Relaxed structures: MgCd2O3

Films of MgCd2O3 with (11-20) faces were cut to different thicknesses. Each has the bulk's composition, and bare surfaces. Indices refer to the conventional cell of the ordered crystal (P3m1). The in-plane lattice was held at the bulk's, and all atoms relaxed.

MgCd2O3 (P3m1), relaxed in PBEsol (VASP):
{"group": "P3m1", "cell": {"a": 3.438, "c": 8.655}, "sites": [["Cd", "1a", 0, 0, 0.9843], ["Cd", "1c", "2/3", "1/3", 0.3389], ["Mg", "1b", "1/3", "2/3", 0.667], ["O", "1a", 0, 0, 0.7305], ["O", "1b", "1/3", "2/3", 0.4417], ["O", "1c", "2/3", "1/3", 0.0876]]}

The (11-20) surface of MgCd2O3 (P3m1), 3.4 Å film, relaxed in PBEsol (VASP):
12
Lattice="8.6547 0 0 0 5.9553 0 0 0 14.7154" pbc="T T F"
O 7.873 5.322 6.324
O 4.798 0.822 6.498
Mg 2.969 0.752 6.816
Cd 0.277 3.638 6.926
Cd 5.928 5.02 6.958
O 1.956 2.312 7.112
O 1.956 5.289 7.604
Cd 0.277 0.661 7.789
Cd 5.928 2.042 7.758
Mg 2.969 3.73 7.9
O 4.798 3.8 8.218
O 7.873 2.344 8.392

The (11-20) surface of MgCd2O3 (P3m1), 5.1 Å film, relaxed in PBEsol (VASP):
18
Lattice="8.6547 0 0 0 5.9553 0 0 0 16.4309" pbc="T T F"
O 4.773 0.925 6.434
O 7.929 4.973 6.362
Cd 0.207 3.135 6.636
Cd 5.866 5.13 6.61
O 2.245 2.797 6.696
Mg 2.923 1.031 6.751
Cd 5.628 1.945 8.215
O 7.815 1.975 8.215
Mg 2.907 3.906 8.215
O 4.874 3.98 8.215
O 2.254 5.823 8.215
Cd 0.035 5.944 8.215
Mg 2.923 1.031 9.68
O 2.245 2.797 9.735
Cd 0.207 3.135 9.795
Cd 5.866 5.13 9.821
O 4.773 0.925 9.996
O 7.929 4.973 10.069

The (11-20) surface of MgCd2O3 (P3m1), 6.9 Å film, relaxed in PBEsol (VASP):
24
Lattice="8.6547 0 0 0 5.9553 0 0 0 18.1463" pbc="T T F"
O 7.907 4.984 6.314
O 4.798 0.931 6.375
Cd 0.208 3.176 6.659
Cd 5.852 5.113 6.679
Mg 2.97 1.047 6.812
O 2.229 2.782 6.793
Cd 5.69 1.976 8.066
Cd 0.075 5.947 8.123
O 7.863 1.987 8.215
Mg 2.879 3.921 8.241
O 4.845 3.978 8.238
O 2.285 5.846 8.229
Mg 2.879 0.943 9.905
O 4.845 1 9.909
O 2.285 2.869 9.917
O 7.863 4.965 9.931
Cd 0.075 2.97 10.024
Cd 5.69 4.953 10.081
Mg 2.97 4.024 11.334
O 2.229 5.76 11.353
Cd 0.208 0.198 11.487
Cd 5.852 2.135 11.468
O 7.907 2.007 11.833
O 4.798 3.908 11.771
